Relaxed structures: Ga3AlAs4

A uniaxial stress strained Ga3AlAs4 along [0001]. Positive strain is tensile. The atoms and the rest of the lattice relaxed, so that the only stress is the imposed one.

Ga3AlAs4 (P3m1), relaxed in PBEsol (GPAW):
{"group": "P3m1", "cell": {"a": 4.011, "c": 13.204}, "sites": [["Al", "1a", 0, 0, 0.7493], ["As", "1a", 0, 0, 0.4372], ["As", "1a", 0, 0, 0.9364], ["As", "1c", "2/3", "1/3", 0.1871], ["As", "1c", "2/3", "1/3", 0.6875], ["Ga", "1a", 0, 0, 0.25], ["Ga", "1c", "2/3", "1/3", 0.0001], ["Ga", "1c", "2/3", "1/3", 0.5003]]}

Ga3AlAs4 (P3m1), -1.5% uniaxial strain along [0001], relaxed in PBEsol (GPAW):
{"group": "P3m1", "cell": {"a": 4.023, "c": 13.006}, "sites": [["Al", "1a", 0, 0, 0.7486], ["As", "1a", 0, 0, 0.4379], ["As", "1a", 0, 0, 0.937], ["As", "1c", "2/3", "1/3", 0.1878], ["As", "1c", "2/3", "1/3", 0.6884], ["Ga", "1a", 0, 0, 0.2493], ["Ga", "1c", "2/3", "1/3", 0.4998], ["Ga", "1c", "2/3", "1/3", 0.9993]]}

Ga3AlAs4 (P3m1), -0.75% uniaxial strain along [0001], relaxed in PBEsol (GPAW):
{"group": "P3m1", "cell": {"a": 4.017, "c": 13.105}, "sites": [["Al", "1a", 0, 0, 0.749], ["As", "1a", 0, 0, 0.4375], ["As", "1a", 0, 0, 0.9367], ["As", "1c", "2/3", "1/3", 0.1874], ["As", "1c", "2/3", "1/3", 0.6879], ["Ga", "1a", 0, 0, 0.2497], ["Ga", "1c", "2/3", "1/3", 0.5], ["Ga", "1c", "2/3", "1/3", 0.9997]]}

Ga3AlAs4 (P3m1), +0.75% uniaxial strain along [0001], relaxed in PBEsol (GPAW):
{"group": "P3m1", "cell": {"a": 4.006, "c": 13.303}, "sites": [["Al", "1a", 0, 0, 0.7497], ["As", "1a", 0, 0, 0.4369], ["As", "1a", 0, 0, 0.9362], ["As", "1c", "2/3", "1/3", 0.1868], ["As", "1c", "2/3", "1/3", 0.6871], ["Ga", "1a", 0, 0, 0.2503], ["Ga", "1c", "2/3", "1/3", 0.0004], ["Ga", "1c", "2/3", "1/3", 0.5006]]}

Ga3AlAs4 (P3m1), +1.5% uniaxial strain along [0001], relaxed in PBEsol (GPAW):
{"group": "P3m1", "cell": {"a": 4.001, "c": 13.402}, "sites": [["Al", "1a", 0, 0, 0.7499], ["As", "1a", 0, 0, 0.4366], ["As", "1a", 0, 0, 0.936], ["As", "1c", "2/3", "1/3", 0.1866], ["As", "1c", "2/3", "1/3", 0.6868], ["Ga", "1a", 0, 0, 0.2506], ["Ga", "1c", "2/3", "1/3", 0.0007], ["Ga", "1c", "2/3", "1/3", 0.5008]]}

Ga3AlAs4 (P3m1), +1.5% uniaxial strain along [0001], other dimensions held, relaxed in PBEsol (GPAW):
{"group": "P3m1", "cell": {"a": 4.011, "c": 13.402}, "sites": [["Al", "1a", 0, 0, 0.7498], ["As", "1a", 0, 0, 0.4367], ["As", "1a", 0, 0, 0.9361], ["As", "1c", "2/3", "1/3", 0.1867], ["As", "1c", "2/3", "1/3", 0.6869], ["Ga", "1a", 0, 0, 0.2505], ["Ga", "1c", "2/3", "1/3", 0.0006], ["Ga", "1c", "2/3", "1/3", 0.5007]]}
